Relaxed structures: Y5Bi4Se

Films of Y5Bi4Se with (100) faces were cut to different thicknesses. Each has the bulk's composition, and bare surfaces. Indices refer to the conventional cell of the ordered crystal (I4/m). The in-plane lattice was held at the bulk's, and all atoms relaxed.

The (100) surface of Y5Bi4Se (I4/m), 4.8 Å film, relaxed in r2SCAN:
10
Lattice="6.2395 0 0 0 9.8223 0 0 0 17.0988" pbc="T T F"
Bi 0 9.072 6.243
Y 3.12 9.054 6.719
Bi 3.12 2.12 7.511
Y 0 2.045 8.059
Se 0 4.911 8.549
Y 3.12 4.911 8.549
Y 0 7.778 9.04
Bi 3.12 7.702 9.588
Y 3.12 0.768 10.38
Bi 0 0.75 10.856

The (100) surface of Y5Bi4Se (I4/m), 4.8 Å film, relaxed in PBEsol:
10
Lattice="6.1584 0 0 0 9.6905 0 0 0 17.0988" pbc="T T F"
Bi 0 8.923 6.268
Y 3.079 8.895 6.771
Bi 3.079 2.096 7.453
Y 0 2.018 8.042
Se 0 4.845 8.549
Y 3.079 4.845 8.549
Y 0 7.673 9.057
Bi 3.079 7.595 9.645
Y 3.079 0.795 10.328
Bi 0 0.768 10.831

The (100) surface of Y5Bi4Se (I4/m), 9.7 Å film, relaxed in r2SCAN:
20
Lattice="6.2395 0 0 0 9.8223 0 0 0 21.9441" pbc="T T F"
Bi 0 8.933 6.304
Y 3.12 9.125 6.732
Bi 3.12 2.236 7.269
Y 0 2.057 7.633
Se 0 4.843 8.666
Y 3.12 4.872 8.722
Y 0 7.737 9.269
Bi 3.12 7.835 9.517
Bi 0 0.927 10.396
Y 3.12 1.028 10.476
Y 0 3.884 11.468
Bi 3.12 3.984 11.548
Bi 0 6.898 12.427
Y 3.12 6.996 12.675
Y 0 0.039 13.222
Se 3.12 0.068 13.278
Y 3.12 2.854 14.311
Bi 0 2.675 14.675
Y 0 5.609 15.212
Bi 3.12 5.8 15.64

The (100) surface of Y5Bi4Se (I4/m), 9.7 Å film, relaxed in PBEsol:
20
Lattice="6.1584 0 0 0 9.6905 0 0 0 21.9441" pbc="T T F"
Bi 0 8.8 6.359
Y 3.079 8.966 6.793
Bi 3.079 2.182 7.319
Y 0 2.036 7.683
Se 0 4.772 8.672
Y 3.079 4.814 8.723
Y 0 7.616 9.292
Bi 3.079 7.735 9.567
Bi 0 0.894 10.41
Y 3.079 1.024 10.495
Y 0 3.821 11.449
Bi 3.079 3.951 11.534
Bi 0 6.801 12.377
Y 3.079 6.92 12.652
Y 0 0.031 13.221
Se 3.079 0.073 13.272
Y 3.079 2.81 14.261
Bi 0 2.663 14.625
Y 0 5.57 15.151
Bi 3.079 5.736 15.585

The (100) surface of Y5Bi4Se (I4/m), 14.5 Å film, relaxed in r2SCAN:
30
Lattice="6.2395 0 0 0 9.8223 0 0 0 26.7893" pbc="T T F"
Bi 0 8.976 6.243
Y 3.12 9.168 6.609
Bi 3.12 2.231 7.302
Y 0 2.039 7.671
Se 0 4.843 8.629
Y 3.12 4.86 8.734
Y 0 7.768 9.222
Bi 3.12 7.876 9.346
Bi 0 0.916 10.458
Y 3.12 0.993 10.539
Y 0 3.908 11.441
Bi 3.12 3.95 11.557
Bi 0 6.914 12.326
Y 3.12 7.035 12.379
Y 0 0 13.395
Se 3.12 0 13.395
Y 3.12 2.788 14.411
Bi 0 2.909 14.464
Bi 3.12 5.873 15.233
Y 0 5.914 15.348
Y 3.12 8.83 16.251
Bi 0 8.906 16.331
Bi 3.12 1.946 17.443
Y 0 2.055 17.568
Y 3.12 4.962 18.055
Se 0 4.979 18.16
Y 0 7.783 19.119
Bi 3.12 7.592 19.488
Y 3.12 0.654 20.18
Bi 0 0.846 20.546

The (100) surface of Y5Bi4Se (I4/m), 14.5 Å film, relaxed in PBEsol:
30
Lattice="6.1584 0 0 0 9.6905 0 0 0 26.7893" pbc="T T F"
Bi 0 8.845 6.326
Y 3.079 9.019 6.677
Bi 3.079 2.181 7.386
Y 0 2.023 7.743
Se 0 4.777 8.671
Y 3.079 4.8 8.784
Y 0 7.645 9.278
Bi 3.079 7.782 9.401
Bi 0 0.887 10.488
Y 3.079 0.982 10.594
Y 0 3.841 11.453
Bi 3.079 3.911 11.591
Bi 0 6.811 12.337
Y 3.079 6.962 12.391
Y 0 0 13.395
Se 3.079 0 13.395
Y 3.079 2.728 14.398
Bi 0 2.88 14.452
Bi 3.079 5.779 15.198
Y 0 5.849 15.336
Y 3.079 8.709 16.195
Bi 0 8.803 16.301
Bi 3.079 1.908 17.389
Y 0 2.045 17.512
Y 3.079 4.89 18.005
Se 0 4.914 18.118
Y 0 7.667 19.047
Bi 3.079 7.509 19.403
Y 3.079 0.672 20.112
Bi 0 0.845 20.464

The (100) surface of Y5Bi4Se (I4/m), 19.4 Å film, relaxed in r2SCAN:
40
Lattice="6.2395 0 0 0 9.8223 0 0 0 31.6346" pbc="T T F"
Bi 0 8.948 6.227
Y 3.12 9.147 6.6
Bi 3.12 2.215 7.267
Y 0 2.022 7.643
Se 0 4.854 8.542
Y 3.12 4.869 8.657
Y 0 7.765 9.214
Bi 3.12 7.868 9.355
Bi 0 0.915 10.44
Y 3.12 1.003 10.481
Y 0 3.939 11.345
Bi 3.12 3.964 11.486
Bi 0 6.908 12.33
Y 3.12 7.008 12.407
Se 3.12 0.008 13.35
Y 0 9.815 13.39
Bi 0 2.961 14.306
Y 3.12 2.842 14.37
Bi 3.12 5.861 15.3
Y 0 5.901 15.392
Y 3.12 8.832 16.242
Bi 0 8.872 16.335
Bi 3.12 1.95 17.329
Y 0 2.069 17.264
Y 3.12 4.918 18.244
Se 0 4.903 18.284
Y 0 7.726 19.227
Bi 3.12 7.825 19.305
Bi 0 0.947 20.149
Y 3.12 0.972 20.289
Y 0 3.908 21.153
Bi 3.12 3.996 21.194
Bi 0 6.866 22.279
Y 3.12 6.968 22.42
Y 0 0.042 22.978
Se 3.12 0.057 23.093
Y 3.12 2.889 23.992
Bi 0 2.696 24.367
Y 0 5.587 25.035
Bi 3.12 5.785 25.407

The (100) surface of Y5Bi4Se (I4/m), 19.4 Å film, relaxed in PBEsol:
40
Lattice="6.1584 0 0 0 9.6905 0 0 0 31.6346" pbc="T T F"
Bi 0 8.783 6.348
Y 3.079 8.966 6.705
Bi 3.079 2.137 7.382
Y 0 1.976 7.748
Se 0 4.764 8.601
Y 3.079 4.784 8.731
Y 0 7.616 9.31
Bi 3.079 7.749 9.447
Bi 0 0.865 10.507
Y 3.079 0.972 10.57
Y 0 3.858 11.375
Bi 3.079 3.908 11.547
Bi 0 6.79 12.38
Y 3.079 6.92 12.451
Y 0 9.673 13.429
Se 3.079 9.689 13.383
Bi 0 2.93 14.31
Y 3.079 2.771 14.388
Bi 3.079 5.764 15.29
Y 0 5.826 15.424
Y 3.079 8.71 16.211
Bi 0 8.772 16.344
Y 0 2.074 17.246
Bi 3.079 1.916 17.324
Y 3.079 4.863 18.205
Se 0 4.847 18.251
Y 0 7.616 19.183
Bi 3.079 7.746 19.255
Bi 0 0.937 20.087
Y 3.079 0.987 20.26
Y 0 3.874 21.065
Bi 3.079 3.98 21.127
Bi 0 6.787 22.187
Y 3.079 6.919 22.325
Y 0 0.061 22.903
Se 3.079 0.081 23.033
Y 3.079 2.869 23.887
Bi 0 2.708 24.253
Y 0 5.569 24.929
Bi 3.079 5.753 25.286
